Relaxed structures: SnSi5C3Ge3

In SnSi5C3Ge3, every Sn atom was replaced by Zr, Nb, Hf or Pb. Each began in the structure of SnSi5C3Ge3, and the atoms and the lattice relaxed within its symmetry.

SnSi5C3Ge3 (P3m1), unstable to distortion according to a learned potential, relaxed in PBEsol (VASP):
{"group": "P3m1", "cell": {"a": 3.071, "c": 22.11}, "sites": [["C", "1b", "1/3", "2/3", 0.2934], ["C", "1c", "2/3", "1/3", 0.1796], ["C", "1c", "2/3", "1/3", 0.4078], ["Ge", "1b", "1/3", "2/3", 0.005], ["Ge", "1b", "1/3", "2/3", 0.5466], ["Ge", "1c", "2/3", "1/3", 0.7554], ["Si", "1b", "1/3", "2/3", 0.2076], ["Si", "1b", "1/3", "2/3", 0.436], ["Si", "1c", "2/3", "1/3", 0.0934], ["Si", "1c", "2/3", "1/3", 0.3217], ["Si", "1c", "2/3", "1/3", 0.6358], ["Sn", "1b", "1/3", "2/3", 0.8678]]}

ZrSi5C3Ge3 (P3m1), unstable to distortion according to a learned potential, relaxed in PBEsol (VASP):
{"group": "P3m1", "cell": {"a": 3.057, "c": 21.756}, "sites": [["C", "1b", "1/3", "2/3", 0.286], ["C", "1c", "2/3", "1/3", 0.17], ["C", "1c", "2/3", "1/3", 0.4027], ["Ge", "1b", "1/3", "2/3", 0.0022], ["Ge", "1b", "1/3", "2/3", 0.5474], ["Ge", "1c", "2/3", "1/3", 0.773], ["Si", "1b", "1/3", "2/3", 0.1996], ["Si", "1b", "1/3", "2/3", 0.4329], ["Si", "1c", "2/3", "1/3", 0.0835], ["Si", "1c", "2/3", "1/3", 0.3161], ["Si", "1c", "2/3", "1/3", 0.6578], ["Zr", "1b", "1/3", "2/3", 0.8788]]}

NbSi5C3Ge3 (P3m1), unstable to distortion according to a learned potential, relaxed in PBEsol (VASP):
{"group": "P3m1", "cell": {"a": 2.994, "c": 22.275}, "sites": [["C", "1b", "1/3", "2/3", 0.2876], ["C", "1c", "2/3", "1/3", 0.1736], ["C", "1c", "2/3", "1/3", 0.4019], ["Ge", "1b", "1/3", "2/3", 0.5437], ["Ge", "1b", "1/3", "2/3", 0.9914], ["Ge", "1c", "2/3", "1/3", 0.7759], ["Nb", "1b", "1/3", "2/3", 0.8719], ["Si", "1b", "1/3", "2/3", 0.203], ["Si", "1b", "1/3", "2/3", 0.4318], ["Si", "1c", "2/3", "1/3", 0.0885], ["Si", "1c", "2/3", "1/3", 0.3172], ["Si", "1c", "2/3", "1/3", 0.6634]]}

HfSi5C3Ge3 (P3m1), unstable to distortion according to a learned potential, relaxed in PBEsol (VASP):
{"group": "P3m1", "cell": {"a": 3.008, "c": 22.606}, "sites": [["C", "1b", "1/3", "2/3", 0.29], ["C", "1c", "2/3", "1/3", 0.1778], ["C", "1c", "2/3", "1/3", 0.4025], ["Ge", "1b", "1/3", "2/3", 0.5421], ["Ge", "1b", "1/3", "2/3", 0.9903], ["Ge", "1c", "2/3", "1/3", 0.7691], ["Hf", "1b", "1/3", "2/3", 0.8688], ["Si", "1b", "1/3", "2/3", 0.2064], ["Si", "1b", "1/3", "2/3", 0.4315], ["Si", "1c", "2/3", "1/3", 0.0938], ["Si", "1c", "2/3", "1/3", 0.3188], ["Si", "1c", "2/3", "1/3", 0.6589]]}

PbSi5C3Ge3 (P3m1), unstable to distortion according to a learned potential, relaxed in PBEsol (VASP):
{"group": "P3m1", "cell": {"a": 3.119, "c": 22.093}, "sites": [["C", "1b", "1/3", "2/3", 0.2928], ["C", "1c", "2/3", "1/3", 0.1793], ["C", "1c", "2/3", "1/3", 0.4069], ["Ge", "1b", "1/3", "2/3", 0.0197], ["Ge", "1b", "1/3", "2/3", 0.5449], ["Ge", "1c", "2/3", "1/3", 0.7478], ["Pb", "1b", "1/3", "2/3", 0.872], ["Si", "1b", "1/3", "2/3", 0.207], ["Si", "1b", "1/3", "2/3", 0.4349], ["Si", "1c", "2/3", "1/3", 0.0935], ["Si", "1c", "2/3", "1/3", 0.321], ["Si", "1c", "2/3", "1/3", 0.6301]]}
